Computed properties of BaZnSeS (P2/m)

This crystal was derived from BaZnSe2 (P42/m) by replacing 50% of the Se by S in an ordered pattern.

How was it computed?
VASP relaxed the cell in PBEsol, with PBE PAW potentials (S, Zn, Se, Ba_sv_GW), a 520 eV cutoff, Gaussian smearing of 0.02 eV. A copy was also relaxed with the hybrid HSE06 (VASP), the machine-learned potential MACE-MPA-0 and r2SCAN (GPAW).

Computing times, on virtual CPUs of a shared Intel Xeon server
Method | k-points | One run
PBEsol (VASP) | 4×4×5 | not given
r2SCAN (GPAW) | 4×4×5 | 6.5 min on 8 CPUs
MGGAC (VASP) | 4×4×5 | not given
HSE06 (VASP) | 3×3×3 | not given
MACE-MPA-0 | n/a | under 1 s on 1 CPU
One run is the wall time to compute the 8-atom cell from scratch, at fixed geometry with those k-points, plus any analysis of its bands, orbitals and charges, which differs between methods. Semilocal runs correct the energies, forces and stresses of HSE06 (VASP) for a coarse k-mesh, and a single run's time leaves them out.

The formation energy's elemental references include the S8 molecule. The HSE06 k-mesh is coarse, which can put its gap about 0.05 eV off.

What does the calculation predict?
Property | PBEsol | HSE06 | MACE-MPA-0 | r2SCAN
Band gap (eV) | 2.10 | 3.09 | n/a | 2.51
Formation energy (eV/atom) | −1.325 | −1.501 | −1.318 | −1.547
Volume per atom (Å³) | 32.05 | 33.63 | 34.94 | 33.60
Bulk modulus (GPa) | 28 | n/a | 23 | 27
Shear modulus (GPa) | 14 | n/a | 11 | 14
Debye temperature from elasticity (K) | 195 | n/a | 175 | 195

In PBEsol the gap is indirect; the valence edge is mainly Se p and S p. The hybrid DSH in the program VASP has no result, as it needs a permittivity, and no sound one was reached.

What is known of its stability?
At 0 K, PBEsol in the program GPAW finds no imaginary vibration at the zone centre, though MACE-MPA-0 finds a vibration that is very soft or unstable.

Where are the atoms?
Monoclinic, P2/m (No. 10), with a = 6.973 Å, b = 5.213 Å, c = 7.086 Å, β = 95.5°
Zn 2i (0, 0.249, 0)
S 2m (0.754, 0, 0.115)
Se 2n (0.156, 1/2, 0.271)
Ba 1c (0, 0, 1/2), 1e (1/2, 1/2, 0)